Relaxed structures: InGaAl2N4

Biaxial strain was applied to InGaAl2N4 in the (0001) plane. Positive strain is tensile. Indices refer to the conventional cell of the ordered crystal (P3m1). The atoms and the rest of the lattice relaxed, so that the only stress is the imposed one.

InGaAl2N4 (P3m1), -2% biaxial strain in the (0001) plane, relaxed in PBE (Quantum ESPRESSO):
{"group": "P3m1", "cell": {"a": 3.185, "c": 10.774}, "sites": [["Al", "1c", "2/3", "1/3", 0.0133], ["Al", "1c", "2/3", "1/3", 0.4905], ["Ga", "1a", 0, 0, 0.253], ["In", "1a", 0, 0, 0.7549], ["N", "1a", 0, 0, 0.4357], ["N", "1a", 0, 0, 0.9589], ["N", "1c", "2/3", "1/3", 0.1893], ["N", "1c", "2/3", "1/3", 0.6644]]}

InGaAl2N4 (P3m1), -1% biaxial strain in the (0001) plane, relaxed in PBE (Quantum ESPRESSO):
{"group": "P3m1", "cell": {"a": 3.218, "c": 10.722}, "sites": [["Al", "1c", "2/3", "1/3", 0.0129], ["Al", "1c", "2/3", "1/3", 0.4901], ["Ga", "1a", 0, 0, 0.2525], ["In", "1a", 0, 0, 0.7538], ["N", "1a", 0, 0, 0.4363], ["N", "1a", 0, 0, 0.9594], ["N", "1c", "2/3", "1/3", 0.1899], ["N", "1c", "2/3", "1/3", 0.6652]]}

InGaAl2N4 (P3m1), +1% biaxial strain in the (0001) plane, relaxed in PBE (Quantum ESPRESSO):
{"group": "P3m1", "cell": {"a": 3.283, "c": 10.615}, "sites": [["Al", "1c", "2/3", "1/3", 0.012], ["Al", "1c", "2/3", "1/3", 0.4894], ["Ga", "1a", 0, 0, 0.2514], ["In", "1a", 0, 0, 0.7516], ["N", "1a", 0, 0, 0.4375], ["N", "1a", 0, 0, 0.9601], ["N", "1c", "2/3", "1/3", 0.1912], ["N", "1c", "2/3", "1/3", 0.6668]]}

InGaAl2N4 (P3m1), +2% biaxial strain in the (0001) plane, relaxed in PBE (Quantum ESPRESSO):
{"group": "P3m1", "cell": {"a": 3.315, "c": 10.56}, "sites": [["Al", "1c", "2/3", "1/3", 0.0116], ["Al", "1c", "2/3", "1/3", 0.489], ["Ga", "1a", 0, 0, 0.2509], ["In", "1a", 0, 0, 0.7505], ["N", "1a", 0, 0, 0.438], ["N", "1a", 0, 0, 0.9605], ["N", "1c", "2/3", "1/3", 0.1919], ["N", "1c", "2/3", "1/3", 0.6676]]}

InGaAl2N4 (P3m1), +2% biaxial strain in the (0001) plane, other dimensions held, relaxed in PBE (Quantum ESPRESSO):
{"group": "P3m1", "cell": {"a": 3.315, "c": 10.669}, "sites": [["Al", "1c", "2/3", "1/3", 0.012], ["Al", "1c", "2/3", "1/3", 0.4896], ["Ga", "1a", 0, 0, 0.2513], ["In", "1a", 0, 0, 0.7509], ["N", "1a", 0, 0, 0.4376], ["N", "1a", 0, 0, 0.9601], ["N", "1c", "2/3", "1/3", 0.1913], ["N", "1c", "2/3", "1/3", 0.6672]]}
